Relaxed structures: GaAlN2

In GaAlN2, one Ga atom in 8 (site 1 of 2) was replaced by In or Pb. All runs used one cell of 32 atoms, in which the atoms and the lattice relaxed.

In substituting for Ga (site 1 of 2) in GaAlN2 (P3m1), 1 in 8, relaxed in PBEsol (VASP):
{"group": "P3m1", "cell": {"a": 6.337, "c": 10.258}, "sites": [["Al", "1a", 0, 0, 0.499], ["Al", "1c", "2/3", "1/3", 0.255], ["Al", "3d", 0.0029, 0.5014, 0.4942], ["Al", "3d", 0.166, 0.3321, 0.2539], ["Ga", "1a", 0, 0, 0.0031], ["Ga", "3d", 0.0027, 0.5014, 0.0071], ["Ga", "3d", 0.1675, 0.3351, 0.7486], ["In", "1c", "2/3", "1/3", 0.7458], ["N", "1a", 0, 0, 0.3133], ["N", "1a", 0, 0, 0.8105], ["N", "1c", "2/3", "1/3", 0.0681], ["N", "1c", "2/3", "1/3", 0.5385], ["N", "3d", 0.0021, 0.5011, 0.3094], ["N", "3d", 0.0198, 0.5099, 0.8178], ["N", "3d", 0.1654, 0.3309, 0.0694], ["N", "3d", 0.1671, 0.3342, 0.5551]]}

Pb substituting for Ga (site 1 of 2) in GaAlN2 (P3m1), 1 in 8, relaxed in PBEsol (VASP):
{"group": "P3m1", "cell": {"a": 6.358, "c": 10.35}, "sites": [["Al", "1a", 0, 0, 0.4993], ["Al", "1c", "2/3", "1/3", 0.2588], ["Al", "3d", 0.0056, 0.5028, 0.4903], ["Al", "3d", 0.1656, 0.3312, 0.2532], ["Ga", "1a", 0, 0, 0.0028], ["Ga", "3d", 0.0037, 0.5018, 0.0113], ["Ga", "3d", 0.1675, 0.335, 0.7487], ["N", "1a", 0, 0, 0.3147], ["N", "1a", 0, 0, 0.8103], ["N", "1c", "2/3", "1/3", 0.0708], ["N", "1c", "2/3", "1/3", 0.5191], ["N", "3d", 0.006, 0.503, 0.3073], ["N", "3d", 0.0312, 0.5156, 0.8237], ["N", "3d", 0.1642, 0.3283, 0.0707], ["N", "3d", 0.1676, 0.3352, 0.5556], ["Pb", "1c", "2/3", "1/3", 0.7421]]}
